Relaxed structures: Mg2Cd2ZnS5

In Mg2Cd2ZnS5, one S atom in 15 (site 5 of 5) was replaced by Cl, As or Te. All runs used one cell of 30 atoms, in which the atoms and the lattice relaxed.

Cl substituting for S (site 5 of 5) in Mg2Cd2ZnS5 (Imm2), 1 in 15, relaxed in r2SCAN:
30
Lattice="4.0286 4.0419 0 8.0561 -4.0409 0 -2.0143 -2.0209 -14.4429" pbc="T T T"
Cl 2.014 0 -13.41
S 6.072 -4.056 -13.189
S 6.012 0.016 -13.189
Cd 4.028 -4.041 -11.637
Cd 7.946 -4.031 -11.464
Cd 4.138 -0.01 -11.464
S 4.033 -2.073 -10.011
S 0 -2.021 -9.967
S 8.052 -1.968 -10.011
Mg 2.032 -2.015 -8.577
Mg 6.042 -2.02 -8.585
Mg 10.053 -2.025 -8.577
S 6.045 -4.041 -7.2
S 2.014 0 -7.195
S 6.04 0 -7.2
Cd -0.001 -0.002 -5.651
Cd 4.029 0.003 -5.651
Cd 8.056 0.001 -5.656
S 4.029 -2.02 -4.105
S 8.056 -2.02 -4.105
S 4.028 2.021 -4.102
Zn 6.042 -2.02 -2.865
Zn 10.071 -2.004 -2.872
Zn 6.042 2.006 -2.872
S 2.014 0 -1.609
S 6.065 -0.004 -1.579
S 10.048 0.005 -1.579
Mg 8.054 -3.941 -0.263
Mg 4.03 -0.099 -0.263
Mg 8.056 0.001 -0.132

Cl substituting for S (site 5 of 5) in Mg2Cd2ZnS5 (Imm2), 1 in 15, relaxed in PBEsol:
30
Lattice="4.0126 4.0269 0 8.0223 -4.024 0 -2.0063 -2.0134 -14.316" pbc="T T T"
Cl 2.006 0 -13.204
S 6.038 -4.04 -13.072
S 5.996 0.017 -13.072
Cd 4.011 -4.025 -11.543
Cd 7.87 -4.008 -11.355
Cd 4.164 -0.015 -11.355
S 4.012 -2.066 -9.941
S 0 -2.013 -9.904
S 8.022 -1.957 -9.941
Mg 2.021 -2.004 -8.5
Mg 6.017 -2.012 -8.51
Mg 10.013 -2.019 -8.5
S 6.019 -4.025 -7.125
S 2.006 0 -7.112
S 6.015 0.002 -7.125
Cd 8.018 -4.027 -5.597
Cd 4.016 0.004 -5.597
Cd 8.023 0.002 -5.605
S 4.014 -2.012 -4.078
S 8.02 -2.011 -4.078
S 4.012 2.014 -4.073
Zn 10.027 -2 -2.857
Zn 6.02 2.004 -2.857
Zn 6.017 -2.012 -2.846
S 2.006 0 -1.605
S 6.037 0.002 -1.585
S 10.01 0.001 -1.585
Mg 8.018 -3.946 -0.251
Mg 4.016 -0.077 -0.251
Mg 8.023 0.002 -0.143

As substituting for S (site 5 of 5) in Mg2Cd2ZnS5 (Imm2), 1 in 15, spin-polarized, relaxed in r2SCAN:
30
Lattice="3.9768 4.0638 0 7.9221 -4.0317 0 -1.9884 -2.0319 -14.486" pbc="T T T"
As 1.983 0.005 -13.355
S 6.017 -3.986 -13.179
S 5.871 -0.035 -13.179
Cd 3.956 -4.042 -11.663
Cd 0.086 -0.017 -11.515
Cd 3.88 0.028 -11.515
S 3.96 -2.054 -10.063
S 7.928 -1.967 -10.063
S -0.005 -2.027 -9.99
Mg 1.999 -2.039 -8.604
Mg 5.944 -2.011 -8.637
Mg 9.889 -1.982 -8.604
S 1.983 0.005 -7.254
S 5.943 -4.021 -7.235
S 5.946 0 -7.235
Cd 0.011 0.007 -5.664
Cd 3.955 0.003 -5.664
Cd 7.933 0.021 -5.663
S 3.972 2.037 -4.156
S 3.949 -2.02 -4.141
S 7.939 -2.001 -4.141
Zn 5.944 -2.011 -2.882
Zn 9.932 -1.972 -2.86
Zn 5.934 2.015 -2.86
S 1.983 0.005 -1.672
S 5.963 -0.016 -1.601
S 9.902 0.059 -1.601
Mg 7.955 -3.886 -0.215
Mg 3.933 -0.135 -0.215
Mg 7.933 0.021 -0.131

As substituting for S (site 5 of 5) in Mg2Cd2ZnS5 (Imm2), 1 in 15, spin-polarized, relaxed in PBEsol:
30
Lattice="3.9746 4.0499 0 7.8751 -3.9761 0 -1.9873 -2.0249 -14.3955" pbc="T T T"
As 1.975 0.012 -13.247
S 5.966 -3.946 -13.076
S 5.859 -0.005 -13.076
Cd 3.925 -4.001 -11.576
Cd 0.087 -0.051 -11.458
Cd 3.863 0.075 -11.458
S 3.936 -2.009 -10.024
S 7.889 -1.943 -10.024
S -0.012 -2.013 -9.914
Mg 5.912 -1.976 -8.593
Mg 1.995 -2.015 -8.546
Mg 9.83 -1.936 -8.546
S 5.9 -3.969 -7.174
S 1.975 0.012 -7.182
S 5.925 0.017 -7.174
Cd 7.882 -3.967 -5.628
Cd 3.943 0.015 -5.628
Cd 7.9 0.049 -5.626
S 3.93 -1.994 -4.116
S 7.895 -1.958 -4.116
S 3.962 2.037 -4.14
Zn 5.912 -1.976 -2.862
Zn 9.883 -1.918 -2.858
Zn 5.916 2.017 -2.858
S 1.975 0.012 -1.695
S 5.935 0.012 -1.595
S 9.865 0.087 -1.595
Mg 7.929 -3.832 -0.218
Mg 3.896 -0.119 -0.218
Mg 7.9 0.049 -0.119

Te substituting for S (site 5 of 5) in Mg2Cd2ZnS5 (Imm2), 1 in 15, relaxed in r2SCAN:
30
Lattice="4.0498 4.0582 0 8.0968 -4.0555 0 -2.0249 -2.0291 -14.3849" pbc="T T T"
S 6.033 -4.003 -13.116
S 6.113 -0.052 -13.116
Te 2.024 0 -13.102
Cd 4.048 -4.056 -11.54
Cd 7.94 -4.056 -11.417
Cd 4.206 0.002 -11.417
S 4.078 -2.065 -9.941
S 0 -2.029 -9.897
S 8.067 -1.989 -9.941
Mg 2.047 -2.018 -8.557
Mg 10.099 -2.036 -8.557
Mg 6.073 -2.027 -8.529
S 6.074 -4.066 -7.169
S 2.024 0 -7.176
S 6.072 0.011 -7.169
Cd 0.005 -0.002 -5.644
Cd 4.044 0.003 -5.644
Cd 8.098 0.002 -5.637
S 4.037 -2.023 -4.116
S 8.108 -2.031 -4.116
S 4.049 2.03 -4.12
Zn 6.073 -2.027 -2.899
Zn 2.045 2.047 -2.873
Zn 6.054 2.013 -2.873
S 2.024 0 -1.653
S 6.104 -0.023 -1.624
S 10.091 0.026 -1.624
Mg 8.092 -3.857 -0.288
Mg 4.054 -0.197 -0.288
Mg 8.098 0.002 -0.155

Te substituting for S (site 5 of 5) in Mg2Cd2ZnS5 (Imm2), 1 in 15, relaxed in PBEsol:
30
Lattice="4.0292 4.0357 0 8.0555 -4.0328 0 -2.0146 -2.0178 -14.2844" pbc="T T T"
S 6.004 -3.984 -13.001
Te 2.014 0 -13.013
S 6.079 -0.048 -13.001
Cd 4.027 -4.034 -11.454
Cd 7.908 -4.033 -11.336
Cd 4.176 0.002 -11.336
S 4.058 -2.053 -9.884
S 8.026 -1.979 -9.884
S 0 -2.017 -9.84
Mg 2.037 -2.007 -8.495
Mg 6.042 -2.016 -8.465
Mg 10.046 -2.025 -8.495
S 6.042 -4.044 -7.101
S 2.014 0 -7.109
S 6.041 0.012 -7.101
Cd 0.005 -0.001 -5.601
Cd 4.023 0.002 -5.601
Cd 8.056 0.002 -5.593
S 4.017 -2.012 -4.093
S 8.067 -2.02 -4.093
S 4.029 2.018 -4.098
Zn 6.042 -2.016 -2.886
Zn 2.034 2.036 -2.862
Zn 6.023 2 -2.862
S 2.014 0 -1.66
S 6.077 -0.022 -1.624
S 10.035 0.026 -1.624
Mg 8.051 -3.828 -0.291
Mg 4.032 -0.204 -0.291
Mg 8.056 0.002 -0.144
